Tm3Ni3Pb4 (I-43d)

The starting structure is that of Nd3Au3Bi4 (I-43d), with Nd replaced by Tm, Au replaced by Ni, and Bi replaced by Pb.

VASP relaxed the atoms and the lattice in PBE, with PBE PAW potentials (Ni_pv, Tm_3, Pb_d), a 520 eV cutoff, Gaussian smearing of 0.1 eV and 4×4×4 k-points along the computed cell's own vectors. The spins are collinear and spin–orbit coupling is left out, so no moment has an orbital part. An atom's moment is the part within a sphere round it, so the atoms' moments needn't add up to the cell's.

Computing times, on virtual CPUs of a shared Intel Xeon server
Method | k-points | Work | Runs | Total CPU time
PBE (VASP) | 4×4×4 | 1 cell of 20 atoms, relaxed | 4 | 4.2 h
A total includes any relaxation, mostly from another method's geometry, and further runs for band edges, spin states, other properties or references, whose cells and meshes can differ.

The 4f electrons of Tm are frozen in the core, as in Tm³⁺, so no computed moment includes theirs. By Hund's rules the free ion has 7 μB, from spin and orbit together, and a crystal's field can lower that. The PBE formation energy is against the pure elements, each relaxed by the same method, and has no fitted corrections. In a test on known compounds, such values lay typically 0.05 eV per atom from measured enthalpies, and over 0.18 in one case of ten. It doesn't show whether the crystal is stable against other compounds.

Net spin moment of the 20-atom cell, without the 4f electrons of Tm: PBE gives 0.00 μB
Formation energy: PBE gives −0.300 eV/atom
Volume: PBE gives 22.27 Å³ per atom

In PBE the state given has no atom with a moment of 0.1 μB or more, and no gap or one of under 0.1 eV. Its spins started with sizes of 1.5 μB on Ni. The crystal was first relaxed from a start with parallel spins, and two other patterns of signs were then tried at that geometry. Both ended with much the same moments as the first. An order that wasn't tried may lie lower. The relaxation kept the symmetry of the atoms and their starting spins. Any distortions of under 0.02 Å were then averaged out.

The crystal is cubic, I-43d (No. 220), with a = 9.622 Å. These and the sites are of the conventional cell, and the computed one has 20 atoms.

Element | Site | Position | Spin moment in PBE, without the 4f electrons of Tm (μB)
Ni | 12a | 0, 1/4, 0.3750 | 0.00
Tm | 12b | 0, 1/4, 0.8750 | 0.00
Pb | 16c | 0.1736, 0.1736, 0.1736 | 0.00